Relaxed structures: V2CuRuNi2Ga2

In V2CuRuNi2Ga2, every V atom was replaced by Cr, Mo or Ta. Each began in the structure of V2CuRuNi2Ga2, and the atoms and the lattice relaxed within its symmetry.

V2CuRuNi2Ga2 (C222), relaxed in PBEsol (our DFT code):
{"group": "C222", "cell": {"a": 5.359, "b": 6.846, "c": 5.38}, "sites": [["Cu", "2a", 0, 0, 0], ["Ga", "4k", 0.25, 0.25, 0.2337], ["Ni", "2b", 0, 0.5, 0], ["Ni", "2d", 0, 0, 0.5], ["Ru", "2c", 0, 0.5, 0.5], ["V", "4k", 0.25, 0.25, 0.7353]]}

V2CuRuNi2Ga2 (C222), relaxed in SG4 (VASP):
{"group": "C222", "cell": {"a": 5.371, "b": 6.844, "c": 5.391}, "sites": [["Cu", "2a", 0, 0, 0], ["Ga", "4k", 0.25, 0.25, 0.2345], ["Ni", "2b", 0, 0.5, 0], ["Ni", "2d", 0, 0, 0.5], ["Ru", "2c", 0, 0.5, 0.5], ["V", "4k", 0.25, 0.25, 0.7358]]}

V2CuRuNi2Ga2 (C222), relaxed in r2SCAN (our DFT code):
{"group": "C222", "cell": {"a": 5.417, "b": 6.784, "c": 5.436}, "sites": [["Cu", "2a", 0, 0, 0], ["Ga", "4k", 0.25, 0.25, 0.2341], ["Ni", "2b", 0, 0.5, 0], ["Ni", "2d", 0, 0, 0.5], ["Ru", "2c", 0, 0.5, 0.5], ["V", "4k", 0.25, 0.25, 0.7362]]}

V2CuRuNi2Ga2 (C222), relaxed in HSE06 (our DFT code):
{"group": "C222", "cell": {"a": 5.494, "b": 6.608, "c": 5.5}, "sites": [["Cu", "2a", 0, 0, 0], ["Ga", "4k", 0.25, 0.25, 0.2368], ["Ni", "2b", 0, 0.5, 0], ["Ni", "2d", 0, 0, 0.5], ["Ru", "2c", 0, 0.5, 0.5], ["V", "4k", 0.25, 0.25, 0.7378]]}

V2CuRuNi2Ga2 (C222), relaxed in HISS (our DFT code) (doubtful: it relaxed to a cell whose proportions differ from the given one's by over 8%):
{"group": "C222", "cell": {"a": 5.529, "b": 6.529, "c": 5.487}, "sites": [["Cu", "2a", 0, 0, 0], ["Ga", "4k", 0.25, 0.25, 0.242], ["Ni", "2b", 0, 0.5, 0], ["Ni", "2d", 0, 0, 0.5], ["Ru", "2c", 0, 0.5, 0.5], ["V", "4k", 0.25, 0.25, 0.7411]]}

Mo2CuRuNi2Ga2 (C222), relaxed in r2SCAN (our DFT code):
{"group": "C222", "cell": {"a": 5.322, "b": 7.426, "c": 5.336}, "sites": [["Cu", "2a", 0, 0, 0], ["Ga", "4k", 0.25, 0.25, 0.2357], ["Mo", "4k", 0.25, 0.25, 0.7387], ["Ni", "2b", 0, 0.5, 0], ["Ni", "2d", 0, 0, 0.5], ["Ru", "2c", 0, 0.5, 0.5]]}

Ta2CuRuNi2Ga2 (C222), relaxed in SG4 (VASP):
{"group": "C222", "cell": {"a": 5.606, "b": 6.903, "c": 5.622}, "sites": [["Cu", "2a", 0, 0, 0], ["Ga", "4k", 0.25, 0.25, 0.2406], ["Ni", "2b", 0, 0.5, 0], ["Ni", "2d", 0, 0, 0.5], ["Ru", "2c", 0, 0.5, 0.5], ["Ta", "4k", 0.25, 0.25, 0.7453]]}

Ta2CuRuNi2Ga2 (C222), relaxed in r2SCAN (our DFT code):
{"group": "C222", "cell": {"a": 5.641, "b": 6.869, "c": 5.659}, "sites": [["Cu", "2a", 0, 0, 0], ["Ga", "4k", 0.25, 0.25, 0.2399], ["Ni", "2b", 0, 0.5, 0], ["Ni", "2d", 0, 0, 0.5], ["Ru", "2c", 0, 0.5, 0.5], ["Ta", "4k", 0.25, 0.25, 0.7452]]}

Ta2CuRuNi2Ga2 (C222), relaxed in HSE06 (our DFT code):
{"group": "C222", "cell": {"a": 5.671, "b": 6.806, "c": 5.694}, "sites": [["Cu", "2a", 0, 0, 0], ["Ga", "4k", 0.25, 0.25, 0.2392], ["Ni", "2b", 0, 0.5, 0], ["Ni", "2d", 0, 0, 0.5], ["Ru", "2c", 0, 0.5, 0.5], ["Ta", "4k", 0.25, 0.25, 0.743]]}

Ta2CuRuNi2Ga2 (C222), relaxed in HISS (our DFT code):
{"group": "C222", "cell": {"a": 5.667, "b": 6.728, "c": 5.691}, "sites": [["Cu", "2a", 0, 0, 0], ["Ga", "4k", 0.25, 0.25, 0.2395], ["Ni", "2b", 0, 0.5, 0], ["Ni", "2d", 0, 0, 0.5], ["Ru", "2c", 0, 0.5, 0.5], ["Ta", "4k", 0.25, 0.25, 0.7433]]}

Ta2CuRuNi2Ga2 (C222), held on the lattice of V2CuRuNi2Ga2, relaxed in PBEsol (our DFT code):
{"group": "C222", "cell": {"a": 5.359, "b": 6.846, "c": 5.38}, "sites": [["Cu", "2a", 0, 0, 0], ["Ga", "4k", 0.25, 0.25, 0.2428], ["Ni", "2b", 0, 0.5, 0], ["Ni", "2d", 0, 0, 0.5], ["Ru", "2c", 0, 0.5, 0.5], ["Ta", "4k", 0.25, 0.25, 0.7487]]}

Ta2CuRuNi2Ga2 (C222), held on the lattice of V2CuRuNi2Ga2, relaxed in r2SCAN (our DFT code):
{"group": "C222", "cell": {"a": 5.417, "b": 6.784, "c": 5.436}, "sites": [["Cu", "2a", 0, 0, 0], ["Ga", "4k", 0.25, 0.25, 0.2424], ["Ni", "2b", 0, 0.5, 0], ["Ni", "2d", 0, 0, 0.5], ["Ru", "2c", 0, 0.5, 0.5], ["Ta", "4k", 0.25, 0.25, 0.749]]}
